Relaxed structures: AgBr

Films of AgBr with (001) faces were cut to different thicknesses. Each has the bulk's composition, and bare surfaces. The in-plane lattice was held at the bulk's, and all atoms relaxed.

The (001) surface of AgBr (Fm-3m), 5.8 Å film, relaxed in PBE (ABINIT):
4
Lattice="4.1312 0 0 0 4.1312 0 0 0 15.9194" pbc="T T F"
Br 0 0 6.357
Ag 2.066 2.066 6.754
Ag 0 0 9.165
Br 2.066 2.066 9.563

The (001) surface of AgBr (Fm-3m), 8.8 Å film, relaxed in PBE (ABINIT):
6
Lattice="4.1312 0 0 0 4.1312 0 0 0 18.8388" pbc="T T F"
Br 0 0 6.437
Ag 2.066 2.066 6.584
Ag 0 0 9.419
Br 2.066 2.066 9.419
Ag 2.066 2.066 12.255
Br 0 0 12.402

The (001) surface of AgBr (Fm-3m), 11.7 Å film, relaxed in PBE (ABINIT):
8
Lattice="4.1312 0 0 0 4.1312 0 0 0 21.7583" pbc="T T F"
Br 0 0 6.409
Ag 2.066 2.066 6.65
Ag 0 0 9.304
Br 2.066 2.066 9.477
Br 0 0 12.281
Ag 2.066 2.066 12.455
Ag 0 0 15.108
Br 2.066 2.066 15.349

The (001) surface of AgBr (Fm-3m), 14.6 Å film, relaxed in PBE (ABINIT):
10
Lattice="4.1312 0 0 0 4.1312 0 0 0 24.6777" pbc="T T F"
Br 0 0 6.419
Ag 2.066 2.066 6.614
Ag 0 0 9.351
Br 2.066 2.066 9.447
Br 0 0 12.339
Ag 2.066 2.066 12.339
Br 2.066 2.066 15.231
Ag 0 0 15.327
Ag 2.066 2.066 18.063
Br 0 0 18.259
